Relaxed structures: InS

In a sheet of InS, a fraction x of the S atoms was replaced by Te. Every composition used one cell of 8 atoms with 4 of these sites, and the atoms and the in-plane lattice relaxed.

A sheet of InS, relaxed in PBE (GPAW):
8
Lattice="5.8737 -0.0879 0 -2.5434 7.4776 0 0 0 15.8325" pbc="T T F"
S 2.973 1.011 6.355
S 1.701 4.75 6.355
In 3.318 3.214 7.587
In 2.046 6.953 7.587
In 1.284 0.437 8.246
In 0.013 4.176 8.246
S 1.629 2.64 9.478
S 0.357 6.379 9.478

A sheet of In4TeS3, relaxed in PBE (GPAW):
8
Lattice="5.9204 -0.115 0 -2.5955 7.6547 0 0 0 16.2357" pbc="T T F"
Te 2.975 1.014 6.184
S 1.712 4.858 6.645
In 3.339 3.31 7.834
In 2.041 7.066 7.861
In 1.276 0.43 8.496
In 0.005 4.279 8.518
S 1.633 2.671 9.688
S 0.316 6.531 9.717

A sheet of In2TeS, relaxed in PBE (GPAW):
8
Lattice="5.9652 -0.1429 0 -2.6475 7.8334 0 0 0 16.3177" pbc="T T F"
Te 1.683 4.928 6.187
S 3.023 1.058 6.673
In 3.369 3.301 7.848
In 2.015 7.283 7.799
In 1.303 0.408 8.518
In -0.051 4.39 8.469
S 0.295 6.633 9.645
Te 1.634 2.763 10.13

A sheet of In4Te3S, relaxed in PBE (GPAW):
8
Lattice="6.0385 -0.1855 0 -2.7304 8.0603 0 0 0 16.3996" pbc="T T F"
Te 1.699 5.075 6.244
S 3.058 1.052 6.672
In 3.398 3.333 7.821
In 1.996 7.502 7.798
In 1.288 0.469 8.483
In -0.077 4.441 8.46
Te 0.24 6.809 10.034
Te 1.63 2.818 10.086

A sheet of InTe, relaxed in PBE (GPAW):
8
Lattice="6.1164 -0.2243 0 -2.8105 8.2654 0 0 0 16.4816" pbc="T T F"
Te 3.099 1.055 6.365
Te 1.694 5.187 6.365
In 3.418 3.468 7.908
In 2.013 7.601 7.908
In 1.293 0.44 8.573
In -0.112 4.573 8.573
Te 1.612 2.854 10.117
Te 0.207 6.986 10.117
